Relaxed structures: CaZn2Sb2

Films of CaZn2Sb2 with (11-20) faces were cut to different thicknesses. Each has the bulk's composition, and bare surfaces. The in-plane lattice was held at the bulk's, and all atoms relaxed.

The (11-20) surface of CaZn2Sb2 (P-3m1), 4.5 Å film, relaxed in PBE (VASP):
10
Lattice="7.4771 0 0 0 7.7848 0 0 0 15.2472" pbc="T T F"
Sb 5.51 1.345 6.209
Sb 1.967 6.44 6.209
Zn 2.875 1.085 7.006
Ca 0 3.892 6.989
Zn 4.602 6.7 7.006
Zn 4.602 2.808 8.241
Zn 2.875 4.977 8.241
Ca 0 0 8.258
Sb 1.967 2.548 9.039
Sb 5.51 5.237 9.039

The (11-20) surface of CaZn2Sb2 (P-3m1), 6.7 Å film, relaxed in PBE (VASP):
15
Lattice="7.4771 0 0 0 7.7848 0 0 0 17.4944" pbc="T T F"
Sb 5.529 1.311 6.276
Sb 1.949 6.473 6.276
Ca 0 3.892 6.663
Zn 2.926 1.121 6.843
Zn 4.551 6.664 6.843
Ca 0 0 8.747
Zn 5.005 2.326 8.747
Sb 1.939 2.728 8.747
Sb 5.538 5.056 8.747
Zn 2.472 5.459 8.747
Zn 2.926 1.121 10.651
Zn 4.551 6.664 10.651
Ca 0 3.892 10.831
Sb 5.529 1.311 11.219
Sb 1.949 6.473 11.219

The (11-20) surface of CaZn2Sb2 (P-3m1), 9.0 Å film, relaxed in PBE (VASP):
20
Lattice="7.4771 0 0 0 7.7848 0 0 0 19.7416" pbc="T T F"
Sb 5.476 1.36 6.237
Sb 2.002 6.425 6.237
Ca 0 3.892 6.784
Zn 2.889 1.095 6.902
Zn 4.588 6.689 6.902
Ca 0 0 8.482
Zn 4.793 2.531 8.592
Zn 2.684 5.254 8.592
Sb 1.909 2.64 8.843
Sb 5.568 5.145 8.843
Sb 5.568 1.253 10.899
Sb 1.909 6.532 10.899
Zn 2.684 1.361 11.149
Zn 4.793 6.424 11.149
Ca 0 3.892 11.26
Zn 4.588 2.797 12.839
Zn 2.889 4.988 12.839
Ca 0 0 12.958
Sb 2.002 2.532 13.505
Sb 5.476 5.252 13.505
